Relaxed structures: Al2Ga2P3As

Hydrostatic pressure was applied to Al2Ga2P3As. The atoms and the lattice relaxed at each pressure.

Al2Ga2P3As (Pm), relaxed in PBE (GPAW):
{"group": "Pm", "cell": {"a": 6.477, "b": 3.942, "c": 6.815, "beta": 90.05}, "sites": [["Al", "1b", 0.0036, 0.5, 0.1588], ["Al", "1b", 0.5017, 0.5, 0.8335], ["As", "1a", 0.8745, 0, 0.3324], ["Ga", "1a", 0.0038, 0, 0.6736], ["Ga", "1a", 0.4906, 0, 0.3338], ["P", "1a", 0.3771, 0, 0.6712], ["P", "1b", 0.3721, 0.5, 0.1627], ["P", "1b", 0.8726, 0.5, 0.8339]]}

Al2Ga2P3As (Pm), at 0.5 GPa, relaxed in PBEsol (VASP):
{"group": "Pm", "cell": {"a": 6.382, "b": 3.877, "c": 6.71, "beta": 90.03}, "sites": [["Al", "1b", 0.0035, 0.5, 0.1594], ["Al", "1b", 0.5021, 0.5, 0.8329], ["As", "1a", 0.8723, 0, 0.3345], ["Ga", "1a", 0.0044, 0, 0.6735], ["Ga", "1a", 0.49, 0, 0.3343], ["P", "1a", 0.375, 0, 0.6689], ["P", "1b", 0.3741, 0.5, 0.165], ["P", "1b", 0.8747, 0.5, 0.8314]]}

Al2Ga2P3As (Pm), at 0.5 GPa, relaxed in PBE (GPAW):
{"group": "Pm", "cell": {"a": 6.464, "b": 3.933, "c": 6.8, "beta": 90.05}, "sites": [["Al", "1b", 0.0036, 0.5, 0.1588], ["Al", "1b", 0.5017, 0.5, 0.8334], ["As", "1a", 0.8744, 0, 0.3324], ["Ga", "1a", 0.0039, 0, 0.6737], ["Ga", "1a", 0.4906, 0, 0.3338], ["P", "1a", 0.3771, 0, 0.6712], ["P", "1b", 0.3722, 0.5, 0.1627], ["P", "1b", 0.8726, 0.5, 0.8339]]}

Al2Ga2P3As (Pm), at 1 GPa, relaxed in PBEsol (VASP):
{"group": "Pm", "cell": {"a": 6.37, "b": 3.87, "c": 6.697, "beta": 90.03}, "sites": [["Al", "1b", 0.0035, 0.5, 0.1593], ["Al", "1b", 0.5021, 0.5, 0.833], ["As", "1a", 0.8722, 0, 0.3345], ["Ga", "1a", 0.0044, 0, 0.6735], ["Ga", "1a", 0.4899, 0, 0.3343], ["P", "1a", 0.375, 0, 0.6689], ["P", "1b", 0.3741, 0.5, 0.165], ["P", "1b", 0.8747, 0.5, 0.8314]]}

Al2Ga2P3As (Pm), at 1 GPa, relaxed in PBE (GPAW):
{"group": "Pm", "cell": {"a": 6.451, "b": 3.924, "c": 6.785, "beta": 90.06}, "sites": [["Al", "1b", 0.0036, 0.5, 0.1588], ["Al", "1b", 0.5018, 0.5, 0.8334], ["As", "1a", 0.8743, 0, 0.3325], ["Ga", "1a", 0.0039, 0, 0.6737], ["Ga", "1a", 0.4906, 0, 0.3338], ["P", "1a", 0.3771, 0, 0.6712], ["P", "1b", 0.3722, 0.5, 0.1627], ["P", "1b", 0.8726, 0.5, 0.8338]]}

Al2Ga2P3As (Pm), at 1.5 GPa, relaxed in PBEsol (VASP):
{"group": "Pm", "cell": {"a": 6.359, "b": 3.862, "c": 6.684, "beta": 90.03}, "sites": [["Al", "1b", 0.0035, 0.5, 0.1593], ["Al", "1b", 0.5021, 0.5, 0.833], ["As", "1a", 0.8722, 0, 0.3346], ["Ga", "1a", 0.0045, 0, 0.6735], ["Ga", "1a", 0.4899, 0, 0.3343], ["P", "1a", 0.3749, 0, 0.6689], ["P", "1b", 0.3741, 0.5, 0.1651], ["P", "1b", 0.8746, 0.5, 0.8313]]}

Al2Ga2P3As (Pm), at 1.5 GPa, relaxed in PBE (GPAW):
{"group": "Pm", "cell": {"a": 6.438, "b": 3.916, "c": 6.771, "beta": 90.06}, "sites": [["Al", "1b", 0.0036, 0.5, 0.1588], ["Al", "1b", 0.5018, 0.5, 0.8334], ["As", "1a", 0.8743, 0, 0.3325], ["Ga", "1a", 0.004, 0, 0.6737], ["Ga", "1a", 0.4906, 0, 0.3338], ["P", "1a", 0.3771, 0, 0.6712], ["P", "1b", 0.3722, 0.5, 0.1628], ["P", "1b", 0.8725, 0.5, 0.8338]]}

Al2Ga2P3As (Pm), at 2 GPa, relaxed in PBEsol (VASP):
{"group": "Pm", "cell": {"a": 6.348, "b": 3.855, "c": 6.671, "beta": 90.04}, "sites": [["Al", "1b", 0.0036, 0.5, 0.1593], ["Al", "1b", 0.5021, 0.5, 0.833], ["As", "1a", 0.8721, 0, 0.3346], ["Ga", "1a", 0.0046, 0, 0.6736], ["Ga", "1a", 0.4899, 0, 0.3343], ["P", "1a", 0.3749, 0, 0.6689], ["P", "1b", 0.3742, 0.5, 0.1651], ["P", "1b", 0.8746, 0.5, 0.8312]]}

Al2Ga2P3As (Pm), at 2 GPa, relaxed in PBE (GPAW):
{"group": "Pm", "cell": {"a": 6.426, "b": 3.908, "c": 6.758, "beta": 90.06}, "sites": [["Al", "1b", 0.0036, 0.5, 0.1588], ["Al", "1b", 0.5018, 0.5, 0.8334], ["As", "1a", 0.8742, 0, 0.3325], ["Ga", "1a", 0.004, 0, 0.6737], ["Ga", "1a", 0.4905, 0, 0.3338], ["P", "1a", 0.3771, 0, 0.6713], ["P", "1b", 0.3722, 0.5, 0.1628], ["P", "1b", 0.8725, 0.5, 0.8337]]}
